Relaxed structures from a DFT study of interstitial Ru in MoSi2 (P6222)

They can include metastable forms and reference structures, such as a clean host or a free molecule. Learned potentials proposed many of the starting structures, and made any amorphous part.

A periodic cell (Mo24RuSi48, charge -2), relaxed in r2SCAN:
73
Lattice="0 -7.9397 -6.5772 0 -7.9397 6.5772 -9.1679 0 -6.5772" pbc="T T T"
Si -7.991 -8.6 -10.939
Mo -7.958 -9.938 -8.762
Mo -5.742 -5.979 -8.761
Si -5.648 -8.581 -8.746
Si -8.058 -7.338 -8.745
Si -7.981 -4.652 -8.738
Si -9.058 -14.619 -6.564
Si -6.843 -10.65 -6.554
Si -9.164 -9.318 -6.57
Si -4.577 -9.237 -6.567
Mo -6.85 -7.956 -6.585
Si -9.124 -6.678 -6.567
Si -4.539 -6.599 -6.568
Si -6.857 -5.266 -6.554
Mo -9.15 -3.994 -6.562
Si -9.137 -1.316 -6.573
Si -6.834 -13.236 -6.538
Mo -9.008 -12.002 -6.463
Mo -2.272 -8.001 -6.521
Mo -4.69 -3.917 -6.464
Si -6.867 -2.683 -6.538
Si -5.713 -15.254 -4.361
Si -5.735 -12.561 -4.384
Si -7.95 -11.279 -4.357
Si -3.388 -11.229 -4.404
Mo -5.747 -9.917 -4.406
Mo -1.084 -9.932 -4.426
Si -8.002 -8.627 -4.39
Si -3.484 -8.589 -4.367
Si -5.701 -7.29 -4.392
Mo -7.957 -5.996 -4.407
Si -5.754 -4.637 -4.357
Si -7.97 -3.357 -4.386
Mo -7.963 -13.946 -4.33
Si -1.073 -7.331 -4.326
Mo -3.426 -5.997 -4.306
Si -1.102 -4.619 -4.316
Si -3.437 -3.358 -4.313
Mo -5.74 -1.97 -4.332
Si -3.77 -12.573 -2.439
Si -0.753 -11.297 -2.449
Mo -0.999 -13.999 -2.259
Mo -3.545 -9.856 -2.26
Si -3.395 -15.192 -2.154
Si -5.793 -11.222 -2.159
Mo -7.997 -9.952 -2.169
Si -1.145 -8.673 -2.151
Si -5.703 -8.589 -2.206
Si -8.006 -7.328 -2.206
Si -3.458 -7.325 -2.173
Mo -5.71 -5.967 -2.169
Mo -1.126 -5.986 -2.162
Si -7.909 -4.7 -2.155
Si -3.389 -4.639 -2.155
Si -5.723 -3.326 -2.162
Si -1.151 -3.342 -2.156
Mo -3.413 -1.993 -2.162
Ru -2.266 -11.919 -1.079
Si -4.649 -9.234 0.008
Mo -6.851 -7.959 0.018
Si -4.564 -6.66 0.006
Si -2.279 -5.273 0.002
Mo -4.551 -3.982 0.015
Si -2.256 -2.706 0.003
Mo -2.26 -7.909 0.055
Si -2.082 -13.542 0.292
Si -2.466 -10.305 0.302
Si -1.051 -7.327 2.211
Mo -3.454 -5.983 2.152
Si -1.15 -4.692 2.17
Mo -1.113 -9.921 2.273
Si -3.462 -8.585 2.251
Si -1.08 -8.593 4.406

A periodic cell (Mo24RuSi48, charge -4), relaxed in r2SCAN:
73
Lattice="0 -7.9397 -6.5772 0 -7.9397 6.5772 -9.1679 0 -6.5772" pbc="T T T"
Si -8.022 -8.656 -10.903
Si -5.65 -8.582 -8.73
Si -8.055 -7.371 -8.724
Mo -5.741 -5.974 -8.749
Si -7.972 -4.66 -8.735
Mo -7.84 -9.975 -8.582
Si -9.066 -14.601 -6.558
Si -4.579 -9.22 -6.565
Mo -2.285 -7.948 -6.555
Si -9.125 -6.66 -6.564
Si -4.542 -6.597 -6.567
Mo -9.157 -4.012 -6.589
Si -9.147 -1.298 -6.599
Si -6.832 -13.259 -6.529
Si -6.807 -10.676 -6.512
Si -9.159 -9.311 -6.544
Mo -6.837 -7.897 -6.543
Si -6.863 -5.275 -6.539
Mo -4.677 -3.92 -6.471
Si -6.878 -2.699 -6.529
Mo -8.994 -12.023 -6.435
Mo -1.178 -9.979 -4.575
Si -5.727 -15.266 -4.356
Si -5.727 -12.574 -4.377
Si -3.396 -11.254 -4.414
Mo -5.742 -9.913 -4.402
Si -8.001 -8.61 -4.385
Si -3.479 -8.587 -4.393
Si -5.698 -7.272 -4.38
Mo -7.968 -5.974 -4.382
Si -5.772 -4.623 -4.352
Mo -7.961 -13.966 -4.315
Si -7.946 -11.282 -4.344
Si -1.075 -7.363 -4.349
Mo -3.426 -5.984 -4.323
Si -1.104 -4.637 -4.321
Si -3.438 -3.364 -4.312
Si -8.04 -3.303 -4.336
Mo -5.753 -1.976 -4.337
Si -0.679 -11.182 -2.509
Si -3.748 -12.592 -2.435
Mo -1.009 -13.998 -2.276
Mo -3.54 -9.843 -2.273
Si -3.402 -15.186 -2.171
Si -5.786 -11.228 -2.159
Mo -7.996 -9.95 -2.169
Si -1.127 -8.706 -2.17
Si -5.703 -8.588 -2.204
Si -8.015 -7.317 -2.2
Si -3.446 -7.329 -2.187
Mo -5.703 -5.977 -2.165
Mo -1.135 -6.005 -2.176
Si -3.388 -4.654 -2.157
Si -1.154 -3.355 -2.161
Mo -3.421 -1.999 -2.167
Si -7.903 -4.669 -2.133
Si -5.708 -3.344 -2.145
Ru -2.211 -11.865 -1.139
Si -4.653 -9.248 0.005
Mo -6.855 -7.965 0.017
Si -4.567 -6.676 -0.003
Si -2.277 -5.29 0.005
Mo -4.547 -4.007 0.015
Si -2.293 -2.719 -0.033
Mo -2.257 -7.923 0.059
Si -2.091 -13.496 0.254
Si -2.462 -10.316 0.305
Mo -3.466 -5.998 2.132
Si -3.472 -8.584 2.247
Si -1.052 -7.312 2.206
Si -1.171 -4.643 2.181
Mo -1.11 -9.922 2.281
Si -1.085 -8.575 4.399

A periodic cell (Mo24RuSi48, charge -3, atomic moments summing to 0.8 μB), relaxed in r2SCAN:
73
Lattice="0 -7.9397 -6.5772 0 -7.9397 6.5772 -9.1679 0 -6.5772" pbc="T T T"
Si -7.994 -8.603 -10.935
Mo -7.932 -9.946 -8.733
Si -5.646 -8.577 -8.743
Si -8.06 -7.343 -8.742
Mo -5.763 -5.975 -8.74
Si -7.983 -4.654 -8.736
Si -9.054 -14.608 -6.568
Si -6.838 -10.645 -6.55
Si -9.163 -9.317 -6.568
Si -4.575 -9.235 -6.565
Mo -6.85 -7.953 -6.572
Si -9.127 -6.679 -6.565
Si -4.538 -6.6 -6.567
Mo -9.151 -4 -6.564
Si -9.136 -1.309 -6.579
Si -6.832 -13.231 -6.536
Mo -9.006 -11.993 -6.457
Mo -2.272 -7.985 -6.53
Si -6.862 -5.272 -6.55
Mo -4.694 -3.927 -6.456
Si -6.87 -2.689 -6.535
Mo -1.09 -9.935 -4.465
Si -5.711 -15.255 -4.359
Si -5.727 -12.561 -4.381
Si -7.946 -11.279 -4.353
Si -3.378 -11.245 -4.402
Mo -5.748 -9.912 -4.403
Si -8.004 -8.625 -4.387
Si -3.475 -8.592 -4.37
Si -5.699 -7.289 -4.389
Mo -7.959 -6 -4.401
Si -5.759 -4.636 -4.352
Si -7.979 -3.356 -4.379
Mo -7.956 -13.946 -4.333
Si -1.067 -7.337 -4.332
Mo -3.422 -5.994 -4.303
Si -1.097 -4.621 -4.315
Si -3.44 -3.356 -4.312
Mo -5.745 -1.971 -4.334
Si -0.747 -11.273 -2.453
Si -3.778 -12.589 -2.445
Mo -0.999 -14.007 -2.261
Mo -3.544 -9.849 -2.262
Si -3.393 -15.183 -2.162
Si -5.791 -11.223 -2.154
Mo -7.996 -9.953 -2.165
Si -1.146 -8.68 -2.16
Si -5.7 -8.589 -2.204
Si -8.009 -7.328 -2.204
Si -3.459 -7.329 -2.175
Mo -5.71 -5.967 -2.165
Mo -1.129 -5.985 -2.162
Si -7.912 -4.697 -2.151
Si -3.386 -4.636 -2.153
Si -5.722 -3.326 -2.16
Si -1.153 -3.344 -2.154
Mo -3.412 -1.993 -2.161
Ru -2.264 -11.921 -1.096
Si -4.652 -9.247 0.004
Mo -6.851 -7.959 0.017
Mo -2.26 -7.927 0.049
Si -4.566 -6.668 -0.001
Si -2.277 -5.276 0.004
Mo -4.55 -3.978 0.013
Si -2.259 -2.704 0.003
Si -2.079 -13.533 0.291
Si -2.463 -10.317 0.298
Mo -3.455 -5.984 2.118
Si -3.468 -8.581 2.247
Si -1.061 -7.323 2.209
Si -1.159 -4.673 2.175
Mo -1.115 -9.921 2.276
Si -1.079 -8.589 4.403

A periodic cell (Mo54RuSi108, charge -2), relaxed in r2SCAN:
163
Lattice="0 0 13.1544 13.7519 0 0 6.876 11.9095 0" pbc="T T T"
Mo 11.461 0 0.009
Si 9.179 1.282 0.018
Si 13.72 1.312 0.031
Si 11.451 2.666 0.008
Mo 4.579 4.031 0.032
Mo 9.164 3.959 -0.001
Mo 13.732 3.979 0.002
Si 11.452 5.248 0.009
Si 6.88 5.256 0.001
Si 16.04 5.283 0.002
Si 13.758 6.626 0.001
Si 4.594 6.66 0.009
Si 9.166 6.652 0.001
Mo 6.882 7.95 0
Mo 11.467 7.878 0.033
Mo 16.065 7.93 0.001
Si 18.348 9.241 0.008
Si 6.868 10.626 0.018
Si 16.08 10.595 0.031
Mo 2.153 0.075 0.091
Mo 13.895 11.833 0.09
Si 4.377 1.625 0.275
Si 11.664 10.284 0.271
Si 3.415 0.621 2.245
Si 8.094 0.635 2.214
Si 12.608 0.657 2.211
Mo 10.328 1.987 2.207
Mo 14.846 2.024 2.241
Si 3.385 3.341 2.225
Si 8 3.315 2.188
Si 12.582 3.318 2.21
Si 5.763 4.639 2.208
Si 10.331 4.611 2.196
Si 14.902 4.627 2.204
Mo 12.612 5.941 2.205
Mo 8.025 5.953 2.187
Mo 17.19 5.964 2.205
Si 5.717 7.295 2.195
Si 10.285 7.267 2.208
Si 14.898 7.279 2.204
Si 8.048 8.591 2.188
Si 12.663 8.565 2.224
Si 17.218 8.588 2.209
Mo 14.955 9.883 2.241
Mo 19.474 9.919 2.206
Si 17.192 11.249 2.21
Si 7.955 11.271 2.214
Si 12.632 11.285 2.242
Mo 5.739 2.025 2.261
Mo 10.311 9.881 2.262
Si 10.303 0.65 4.395
Si 1.111 0.654 4.396
Si 5.71 0.651 4.406
Mo 3.43 1.986 4.396
Mo 8.036 1.985 4.393
Mo 12.588 1.982 4.406
Si 5.756 3.338 4.4
Si 10.334 3.32 4.391
Si 14.915 3.336 4.395
Si 3.415 4.627 4.394
Si 8.007 4.621 4.384
Si 12.579 4.616 4.387
Mo 10.309 5.95 4.387
Mo 5.736 5.957 4.386
Mo 14.898 5.953 4.387
Si 8.037 7.286 4.384
Si 12.63 7.279 4.394
Si 17.218 7.29 4.387
Si 5.712 8.587 4.391
Si 10.289 8.568 4.4
Si 14.882 8.57 4.394
Mo 8.009 9.922 4.393
Mo 12.614 9.92 4.395
Mo 17.208 9.923 4.406
Si 10.336 11.256 4.407
Si 14.935 11.253 4.396
Si 19.494 11.256 4.395
Mo 2.287 0.005 6.57
Mo 11.461 -0.001 6.58
Si 4.588 1.3 6.56
Si 9.179 1.301 6.572
Si 13.736 1.294 6.571
Si 2.28 2.679 6.57
Si 6.891 2.684 6.567
Si 11.459 2.676 6.579
Mo 4.579 3.982 6.574
Mo 9.169 3.976 6.58
Mo 13.745 3.984 6.56
Si 6.877 5.276 6.583
Si 11.46 5.269 6.576
Si 16.042 5.278 6.572
Si 4.586 6.638 6.576
Si 9.169 6.632 6.583
Si 13.756 6.629 6.572
Mo 6.877 7.932 6.581
Mo 11.466 7.925 6.574
Mo 16.053 7.923 6.559
Si 9.155 9.223 6.567
Si 13.766 9.229 6.57
Si 18.339 9.231 6.578
Si 6.868 10.607 6.572
Si 11.458 10.607 6.559
Si 16.063 10.613 6.571
Mo 13.759 11.903 6.569
Si 8.079 0.63 8.741
Si 3.462 0.698 8.724
Mo 5.765 2.01 8.707
Mo 14.836 2.01 8.725
Mo 10.284 9.897 8.708
Mo 14.965 9.895 8.724
Si 12.586 11.207 8.721
Si 7.969 11.275 8.742
Si 12.612 0.658 8.762
Mo 10.329 1.987 8.761
Si 8.018 3.338 8.76
Si 12.585 3.324 8.756
Si 3.382 3.355 8.753
Si 5.752 4.613 8.78
Si 10.339 4.627 8.771
Si 14.902 4.632 8.757
Mo 12.61 5.941 8.761
Mo 8.025 5.954 8.781
Mo 17.19 5.965 8.761
Si 5.708 7.28 8.771
Si 10.296 7.293 8.779
Si 14.898 7.275 8.757
Si 8.03 8.569 8.761
Si 12.666 8.551 8.753
Si 17.215 8.583 8.756
Mo 19.472 9.919 8.761
Si 17.187 11.248 8.762
Si 6.101 0.629 10.692
Si 9.95 11.273 10.696
Mo 8.079 2.008 10.936
Mo 3.303 2.068 10.875
Si 14.891 3.342 10.935
Si 3.399 4.618 10.949
Si 12.646 7.289 10.95
Si 14.905 8.565 10.935
Mo 12.741 9.839 10.875
Mo 7.968 9.899 10.937
Si 1.052 0.713 10.967
Si 10.309 0.651 10.965
Mo 12.588 1.996 10.963
Si 5.71 3.272 10.978
Si 10.349 3.337 10.958
Si 7.988 4.614 10.966
Si 12.583 4.629 10.958
Mo 5.722 5.944 10.967
Mo 10.321 5.962 10.967
Mo 14.898 5.953 10.959
Si 8.057 7.293 10.966
Si 17.214 7.279 10.958
Si 5.697 8.569 10.958
Si 10.336 8.633 10.977
Mo 17.209 9.911 10.962
Si 14.996 11.192 10.968
Si 19.489 11.256 10.965
Ru 4.587 0.003 12.059
Si 6.857 2.61 13.144
Si 9.188 9.297 13.145
Si 2.199 2.702 13.151
Si 13.846 9.208 13.152

A periodic cell (Mo54RuSi108, charge -4), relaxed in r2SCAN:
163
Lattice="0 0 13.1544 13.7519 0 0 6.876 11.9095 0" pbc="T T T"
Si 13.739 1.307 0.027
Si 6.867 2.621 0.013
Si 11.464 2.676 0.018
Mo 4.588 4.029 0.033
Mo 9.189 4.014 0.045
Mo 13.745 3.98 0.001
Si 6.89 5.263 0.002
Si 11.461 5.259 0.017
Si 9.177 6.642 0.01
Si 4.601 6.659 0.007
Mo 11.471 7.895 0.036
Mo 16.071 7.93 0
Si 18.359 9.239 0.01
Si 6.885 10.623 0.014
Si 16.094 10.586 0.037
Mo 18.369 11.896 0.025
Mo 2.186 0.072 0.072
Si 9.222 1.267 0.06
Mo 13.914 11.818 0.116
Si 11.661 10.327 0.234
Si 4.393 1.617 0.272
Si 3.422 0.623 2.24
Si 8.102 0.639 2.222
Si 12.624 0.659 2.215
Mo 10.343 1.988 2.215
Mo 14.854 2.024 2.231
Si 3.39 3.346 2.217
Si 8.004 3.328 2.193
Si 12.593 3.323 2.211
Si 5.769 4.646 2.205
Si 10.345 4.622 2.208
Si 14.908 4.633 2.197
Mo 12.621 5.946 2.208
Mo 8.018 5.972 2.202
Mo 17.191 5.968 2.202
Si 5.724 7.3 2.195
Si 10.29 7.276 2.205
Si 14.903 7.287 2.202
Si 8.052 8.594 2.187
Si 12.67 8.569 2.215
Si 17.222 8.592 2.211
Mo 5.735 9.918 2.206
Mo 10.309 9.889 2.243
Si 17.205 11.249 2.219
Si 7.971 11.271 2.203
Si 12.633 11.28 2.234
Mo 5.739 2.029 2.268
Mo 14.967 9.883 2.255
Si 5.702 0.647 4.4
Si 1.104 0.657 4.388
Si 10.298 0.655 4.406
Mo 3.418 1.987 4.387
Mo 8.034 1.988 4.392
Mo 12.589 1.985 4.408
Si 10.329 3.324 4.4
Si 14.907 3.34 4.39
Si 5.75 3.351 4.396
Si 3.405 4.638 4.383
Si 8.002 4.627 4.389
Si 12.575 4.621 4.392
Mo 5.742 5.972 4.377
Mo 10.308 5.952 4.388
Mo 14.891 5.956 4.382
Si 8.034 7.292 4.386
Si 12.626 7.285 4.393
Si 17.217 7.296 4.387
Si 5.71 8.591 4.392
Si 10.289 8.574 4.394
Si 14.877 8.57 4.397
Mo 8.005 9.921 4.39
Mo 12.6 9.915 4.38
Mo 17.213 9.925 4.412
Si 10.329 11.252 4.4
Si 14.936 11.253 4.399
Si 19.49 11.258 4.398
Si 4.543 1.291 6.525
Si 6.875 2.7 6.547
Mo 4.554 4.027 6.54
Mo 13.746 11.892 6.546
Mo 11.454 0.004 6.585
Si 9.154 1.293 6.592
Si 13.727 1.294 6.569
Si 2.269 2.688 6.561
Si 11.444 2.672 6.588
Mo 9.16 3.975 6.585
Mo 13.734 3.987 6.559
Si 6.868 5.28 6.587
Si 11.449 5.268 6.582
Si 16.034 5.285 6.564
Si 4.578 6.636 6.568
Si 9.161 6.625 6.586
Si 13.75 6.633 6.573
Mo 6.873 7.932 6.584
Mo 11.461 7.924 6.574
Mo 16.045 7.93 6.559
Si 9.145 9.219 6.56
Si 13.76 9.244 6.571
Si 18.333 9.233 6.585
Si 6.859 10.606 6.573
Si 11.45 10.598 6.557
Si 16.048 10.619 6.579
Mo 9.14 11.908 6.556
Mo 5.67 1.962 8.573
Si 3.443 0.675 8.704
Mo 14.827 2.013 8.719
Si 3.372 3.352 8.724
Si 12.661 8.562 8.748
Mo 10.264 9.887 8.696
Mo 14.961 9.903 8.732
Si 7.969 11.27 8.739
Si 12.552 11.254 8.729
Si 8 0.684 8.791
Si 12.606 0.657 8.765
Mo 10.31 1.987 8.77
Si 7.987 3.282 8.798
Si 12.576 3.324 8.761
Si 5.74 4.585 8.768
Si 10.321 4.616 8.784
Si 14.896 4.636 8.753
Mo 8.02 5.939 8.786
Mo 12.606 5.941 8.76
Mo 17.181 5.969 8.756
Si 5.703 7.269 8.771
Si 10.29 7.286 8.778
Si 14.892 7.285 8.759
Si 8.028 8.56 8.763
Si 17.206 8.59 8.76
Mo 19.471 9.917 8.763
Si 17.164 11.26 8.776
Si 6.176 0.749 10.625
Si 9.978 11.259 10.7
Mo 3.307 2.072 10.857
Si 14.897 3.345 10.929
Si 3.412 4.612 10.935
Si 12.648 7.301 10.947
Si 14.908 8.577 10.937
Mo 12.74 9.834 10.857
Mo 7.976 9.9 10.94
Si 10.331 0.633 10.99
Si 1.067 0.71 10.955
Mo 12.599 1.997 10.969
Si 5.73 3.239 10.959
Si 10.364 3.338 10.989
Si 8.004 4.582 10.984
Si 12.589 4.634 10.961
Mo 5.726 5.934 10.967
Mo 10.333 5.966 10.968
Mo 14.904 5.957 10.96
Si 8.065 7.284 10.969
Si 17.219 7.273 10.954
Si 5.7 8.562 10.956
Si 10.347 8.627 10.965
Mo 17.222 9.902 10.971
Si 15.005 11.226 10.985
Si 19.496 11.254 10.966
Mo 8.191 1.97 11.114
Ru 4.654 0.052 11.997
Si 2.218 2.7 13.136
Si 16.05 5.284 13.149
Mo 6.889 7.949 13.149
Si 13.847 9.231 13.15
Si 9.197 9.287 13.139
Si 13.764 6.636 13.152

A periodic cell (Mo24RuSi48, charge -2), relaxed in HSE06:
73
Lattice="0 -7.9397 -6.5772 0 -7.9397 6.5772 -9.1679 0 -6.5772" pbc="T T T"
Si -7.99 -8.604 -10.937
Mo -7.964 -9.945 -8.759
Mo -5.739 -5.973 -8.759
Si -5.648 -8.577 -8.747
Si -8.06 -7.342 -8.746
Si -7.981 -4.652 -8.738
Si -9.057 -14.618 -6.561
Si -6.845 -10.652 -6.553
Si -9.164 -9.324 -6.573
Si -4.575 -9.236 -6.568
Mo -6.851 -7.957 -6.593
Si -9.126 -6.679 -6.568
Si -4.538 -6.594 -6.571
Si -6.855 -5.265 -6.553
Mo -9.15 -3.995 -6.563
Si -9.137 -1.318 -6.572
Si -6.835 -13.238 -6.538
Mo -9.011 -12.009 -6.462
Mo -2.268 -7.998 -6.523
Mo -4.687 -3.911 -6.46
Si -6.865 -2.681 -6.538
Si -5.714 -15.25 -4.359
Si -5.733 -12.563 -4.384
Si -7.951 -11.28 -4.358
Si -3.386 -11.227 -4.4
Mo -5.749 -9.916 -4.41
Mo -1.085 -9.933 -4.425
Si -7.999 -8.629 -4.392
Si -3.486 -8.588 -4.368
Si -5.704 -7.288 -4.394
Mo -7.956 -5.998 -4.409
Si -5.754 -4.635 -4.357
Si -7.972 -3.355 -4.386
Mo -7.962 -13.949 -4.325
Si -1.075 -7.333 -4.326
Mo -3.428 -5.995 -4.307
Si -1.104 -4.618 -4.319
Si -3.433 -3.358 -4.317
Mo -5.741 -1.965 -4.326
Si -3.753 -12.575 -2.429
Si -0.776 -11.29 -2.436
Mo -0.999 -13.996 -2.261
Mo -3.545 -9.861 -2.26
Si -3.391 -15.189 -2.152
Si -5.789 -11.221 -2.161
Mo -7.995 -9.953 -2.168
Si -1.149 -8.673 -2.15
Si -5.703 -8.591 -2.207
Si -8.006 -7.327 -2.208
Si -3.459 -7.325 -2.176
Mo -5.712 -5.967 -2.169
Mo -1.129 -5.987 -2.163
Si -7.915 -4.699 -2.158
Si -3.391 -4.639 -2.155
Si -5.724 -3.326 -2.162
Si -1.149 -3.341 -2.156
Mo -3.411 -1.991 -2.162
Ru -2.267 -11.922 -1.077
Si -4.648 -9.237 0.013
Mo -6.85 -7.959 0.017
Si -4.564 -6.659 0.007
Si -2.278 -5.275 0.004
Mo -4.55 -3.982 0.015
Si -2.256 -2.704 0.005
Mo -2.263 -7.915 0.055
Si -2.087 -13.534 0.285
Si -2.454 -10.317 0.291
Si -1.049 -7.328 2.209
Mo -3.453 -5.982 2.153
Si -1.151 -4.692 2.174
Mo -1.11 -9.921 2.271
Si -3.46 -8.583 2.252
Si -1.08 -8.593 4.402

A periodic cell (Mo24RuSi48, charge -4), relaxed in HSE06:
73
Lattice="0 -7.9397 -6.5772 0 -7.9397 6.5772 -9.1679 0 -6.5772" pbc="T T T"
Si -8.023 -8.663 -10.901
Mo -5.729 -5.968 -8.752
Si -5.654 -8.582 -8.728
Si -8.056 -7.375 -8.723
Si -7.969 -4.662 -8.735
Mo -7.841 -9.983 -8.562
Si -9.067 -14.599 -6.553
Si -4.578 -9.218 -6.566
Mo -2.283 -7.943 -6.555
Si -9.127 -6.659 -6.565
Si -4.54 -6.59 -6.569
Mo -9.158 -4.017 -6.597
Si -9.147 -1.3 -6.601
Si -6.833 -13.264 -6.528
Si -6.807 -10.682 -6.508
Si -9.158 -9.317 -6.541
Mo -6.835 -7.889 -6.549
Si -6.861 -5.274 -6.539
Mo -4.673 -3.91 -6.47
Si -6.878 -2.697 -6.529
Mo -8.996 -12.036 -6.426
Mo -1.18 -9.983 -4.585
Si -5.731 -15.264 -4.355
Si -5.724 -12.577 -4.378
Si -3.396 -11.253 -4.413
Mo -5.743 -9.912 -4.406
Si -7.998 -8.61 -4.386
Si -3.481 -8.587 -4.397
Si -5.7 -7.268 -4.382
Mo -7.967 -5.972 -4.384
Si -5.774 -4.617 -4.353
Mo -7.958 -13.974 -4.306
Si -7.946 -11.284 -4.344
Si -1.077 -7.366 -4.349
Mo -3.43 -5.981 -4.325
Si -1.109 -4.637 -4.324
Si -3.436 -3.364 -4.316
Si -8.045 -3.298 -4.333
Mo -5.761 -1.97 -4.332
Si -0.696 -11.173 -2.503
Si -3.727 -12.593 -2.424
Mo -1.009 -13.994 -2.281
Mo -3.538 -9.846 -2.275
Si -3.397 -15.184 -2.168
Si -5.78 -11.226 -2.161
Mo -7.993 -9.951 -2.171
Si -1.132 -8.707 -2.165
Si -5.703 -8.589 -2.205
Si -8.015 -7.313 -2.202
Si -3.447 -7.328 -2.191
Mo -5.706 -5.977 -2.167
Mo -1.14 -6.008 -2.179
Si -3.391 -4.656 -2.159
Si -1.153 -3.355 -2.164
Mo -3.421 -1.997 -2.167
Si -7.909 -4.666 -2.134
Si -5.71 -3.343 -2.142
Ru -2.206 -11.863 -1.137
Si -4.651 -9.25 0.008
Mo -6.854 -7.965 0.014
Si -4.567 -6.675 -0.001
Si -2.278 -5.294 0.006
Mo -4.546 -4.012 0.014
Si -2.294 -2.721 -0.035
Mo -2.26 -7.925 0.062
Si -2.1 -13.486 0.243
Si -2.448 -10.326 0.296
Mo -3.469 -5.998 2.139
Si -3.471 -8.583 2.248
Si -1.051 -7.312 2.205
Si -1.171 -4.642 2.182
Mo -1.109 -9.922 2.283
Si -1.084 -8.574 4.396

A periodic cell (Mo24RuSi48, charge -1, net moment 1 μB), relaxed in HSE06:
73
Lattice="0 -7.9397 -6.5772 0 -7.9397 6.5772 -9.1679 0 -6.5772" pbc="T T T"
Si -7.673 -8.583 -10.706
Si -5.697 -8.579 -8.752
Si -7.954 -4.599 -8.761
Mo -7.989 -9.942 -8.711
Si -8.064 -7.247 -8.731
Mo -5.685 -5.93 -8.728
Si -8.991 -14.271 -6.841
Mo -2.409 -8.024 -6.668
Si -6.805 -13.19 -6.584
Mo -4.584 -11.909 -6.565
Si -6.852 -10.612 -6.566
Si -4.607 -9.246 -6.595
Mo -6.884 -7.93 -6.574
Si -9.163 -6.651 -6.563
Si -4.574 -6.664 -6.586
Si -6.87 -5.253 -6.572
Si -6.878 -2.613 -6.564
Mo -4.583 -3.97 -6.539
Ru -0.001 -7.938 -5.475
Si -5.658 -15.157 -4.392
Si -7.991 -11.276 -4.379
Si -3.44 -11.275 -4.351
Mo -5.732 -9.912 -4.396
Si -3.512 -8.66 -4.388
Si -8.031 -8.591 -4.402
Si -5.72 -7.271 -4.4
Mo -3.471 -5.95 -4.385
Mo -8.028 -5.941 -4.392
Si -1.118 -4.681 -4.408
Si -5.783 -4.588 -4.387
Si -8.053 -3.26 -4.41
Si -3.388 -3.349 -4.387
Mo -5.7 -1.987 -4.385
Mo -7.9 -13.817 -4.294
Si -5.732 -12.544 -4.348
Mo -1.273 -10.001 -4.295
Si -1.498 -7.292 -4.131
Si -3.495 -15.244 -2.205
Mo -1.171 -13.876 -2.249
Si -3.433 -12.582 -2.165
Si -1.223 -11.282 -2.184
Si -5.741 -11.237 -2.165
Mo -3.489 -9.951 -2.151
Mo -8.002 -9.944 -2.246
Si -5.678 -8.576 -2.203
Si -1.11 -8.631 -2.154
Si -8.024 -7.315 -2.238
Si -3.475 -7.302 -2.176
Mo -5.688 -5.917 -2.24
Si -7.966 -4.587 -2.227
Si -3.443 -4.624 -2.199
Si -1.208 -3.354 -2.227
Si -5.73 -3.318 -2.199
Mo -3.485 -2.024 -2.24
Mo -1.185 -5.94 -2.132
Si -0.181 -1.607 -0.262
Mo -6.756 -7.857 -0.091
Si -2.289 -13.265 0.012
Mo 0.001 -11.866 -0.02
Si -2.297 -10.626 0.007
Si -4.593 -9.217 -0.009
Si -0.007 -9.229 0.013
Mo -2.283 -7.952 0.005
Si -4.561 -6.634 -0.019
Si -2.315 -5.268 0.011
Mo -0.002 -4.013 -0.02
Si -2.365 -2.69 -0.008
Mo -1.144 -9.937 2.187
Si -3.45 -8.607 2.178
Si -1.138 -7.289 2.173
Mo -3.441 -5.966 2.181
Si -1.182 -4.602 2.199
Si -1.15 -8.567 4.338

A periodic cell (Mo24RuSi48, charge +2), relaxed in HSE06:
73
Lattice="0 -7.9397 -6.5772 0 -7.9397 6.5772 -9.1679 0 -6.5772" pbc="T T T"
Si -8.004 -8.684 -11.011
Mo -8.697 -4.665 -9.901
Mo -8.023 -9.946 -8.802
Si -5.727 -8.609 -8.811
Si -8.11 -7.169 -8.831
Mo -5.694 -5.969 -8.803
Si -7.381 -4.337 -8.103
Si -6.861 -13.243 -6.669
Si -6.815 -10.634 -6.698
Si -9.138 -14.647 -6.631
Mo -9.165 -11.944 -6.611
Si -4.579 -9.263 -6.62
Mo -6.881 -7.969 -6.614
Mo -2.261 -7.966 -6.61
Si -4.529 -6.713 -6.638
Mo -4.578 -4.008 -6.595
Si -9.165 -1.353 -6.623
Si -6.818 -2.631 -6.529
Si -6.713 -5.526 -6.358
Ru -7.76 -14.257 -4.725
Si -7.988 -10.904 -4.662
Si -1.461 -4.623 -4.583
Mo -5.707 -9.927 -4.459
Si -5.656 -15.318 -4.448
Si -5.78 -12.627 -4.432
Si -3.412 -11.305 -4.44
Mo -1.147 -9.964 -4.422
Si -3.425 -8.608 -4.416
Si -8.045 -8.53 -4.395
Si -5.699 -7.345 -4.405
Si -1.076 -7.3 -4.386
Mo -8.045 -6 -4.383
Mo -3.494 -5.989 -4.441
Si -5.73 -4.644 -4.352
Si -8.031 -3.362 -4.406
Si -3.494 -3.338 -4.394
Mo -5.726 -2.035 -4.38
Si -5.535 -11.224 -2.354
Mo -8.021 -9.953 -2.251
Mo -3.417 -9.975 -2.257
Si -3.448 -15.279 -2.243
Mo -1.145 -13.949 -2.232
Si -3.385 -12.612 -2.246
Si -1.163 -11.291 -2.226
Si -5.697 -8.643 -2.244
Si -1.125 -8.605 -2.23
Si -8.042 -7.335 -2.201
Si -3.488 -7.336 -2.204
Mo -5.742 -6 -2.222
Si -3.463 -4.676 -2.191
Si -8.013 -4.649 -2.219
Si -5.745 -3.361 -2.222
Si -1.268 -3.367 -2.152
Mo -3.447 -2.017 -2.21
Mo -1.374 -6.053 -2.136
Si -2.322 -13.299 -0.109
Si -0.015 -9.259 -0.054
Mo -6.828 -8.101 -0.111
Si -2.293 -10.651 -0.037
Si -4.566 -9.303 -0.047
Mo -2.296 -8.049 0.01
Si -4.58 -6.722 -0.038
Si -0.026 -6.665 -0.047
Si -2.351 -5.321 0.001
Mo -4.61 -4.013 -0.014
Mo -0.04 -4.006 -0.012
Si -2.297 -2.698 -0.007
Mo -1.127 -9.988 2.174
Si -3.435 -8.659 2.166
Si -1.151 -7.338 2.152
Mo -3.437 -6.01 2.154
Si -1.174 -4.667 2.175
Si -1.116 -8.637 4.355
